Crystal record: CdZr2N (R3m)

CdZr2N was built from MgZr2N (R3m) by replacing Mg by Cd.

r2SCAN: meta-GGA DFT (our DFT code), gave the structure
PBEsol: plane-wave DFT (our DFT code), relaxed for itself

Computing times, on virtual CPUs of a shared AMD EPYC server
Method | k-points | One run
r2SCAN (our DFT code) | 13×13×13 | 98 s on 1 CPU
PBEsol (our DFT code) | 13×13×13 | 53 s on 1 CPU
rSCAN (VASP) | 13×13×13 | not given
HSE06 (our DFT code) | 11×11×11 | 71 s on 8 CPUs
One run is the wall time to compute the 4-atom cell from scratch, at fixed geometry with those k-points, plus any analysis of its bands, orbitals and charges, which differs between methods.

The plasma energy is the unscreened one, from the bands' slopes on the Fermi surface, which was sampled on a fine grid of its own, and not on the k-mesh. It is not the plasmon's energy, which is shifted by transitions between bands. Among metals that have been measured, Drude fits to optical data mostly come within 10% of such values for simple and noble metals. They are up to about 40% lower for transition metals and their compounds, and lower still for strongly correlated ones. The mean over directions is a root mean square. The resistivity is only the part that phonons cause in a perfect, ordered crystal, by the Boltzmann equation with harmonic phonons and no thermal expansion. In tests, half of 74 compounds measured 1.1 to 2 times r2SCAN's value, or 1.2 to 2.1 times PBEsol's, in part from their defects. A quarter measured more, carbides often several times as much, and a few about a third less than was computed. The mean over directions is the inverse of the mean conductivity, and is near a polycrystal's value.

The crystal is trigonal (R3m). Its primitive cell in extended XYZ format, in Å:
4
Lattice="1.6483 2.8549 0 -1.6483 2.8549 0 0 -1.9032 7.4587" pbc="T T T"
N 0 0 3.762
Cd 0 3.806 7.455
Zr 0 3.806 2.511
Zr 0 1.903 4.951

At 0 K, r2SCAN finds no imaginary vibration in a supercell of 500 atoms.

Method | Formation energy (eV/atom) | Volume per atom (Å³) | Resistivity from phonons at 300 K (mean over directions), in μΩ cm | Drude plasma energy (mean over directions), in eV
r2SCAN | −1.058 | 17.55 | 31.5 | 3.78
PBEsol | −1.060 | 17.07 | 30.1 | 3.79

It has no band gap in r2SCAN, and the states at the Fermi level are mainly Zr d. It has none in HSE06 either. VdW-DF2 in the program VASP disagrees on the volume per atom, giving 18.84 Å³.